Relaxed structures: PbSnCdSe3

In PbSnCdSe3, a fraction x of the Cd atoms was replaced by Mg. Every composition used one cell of 12 atoms with 2 of these sites, and the atoms and the lattice relaxed.

PbSnCdSe3 (C2), relaxed in PBEsol (GPAW):
{"group": "C2", "cell": {"a": 7.271, "b": 12.401, "c": 4.158, "beta": 124.83}, "sites": [["Cd", "2a", 0, 0.3311, 0], ["Pb", "2a", 0, 0.6653, 0], ["Se", "2b", 0, 0.1805, 0.5], ["Se", "2b", 0, 0.4847, 0.5], ["Se", "2b", 0, 0.8392, 0.5], ["Sn", "2a", 0, 0.9993, 0]]}

PbSnMgSe3 (C2), relaxed in PBEsol (GPAW):
{"group": "C2", "cell": {"a": 7.203, "b": 12.458, "c": 4.102, "beta": 124.7}, "sites": [["Mg", "2a", 0, 0.332, 0], ["Pb", "2a", 0, 0.6641, 0], ["Se", "2b", 0, 0.1855, 0.5], ["Se", "2b", 0, 0.4805, 0.5], ["Se", "2b", 0, 0.8383, 0.5], ["Sn", "2a", 0, 0.9995, 0]]}
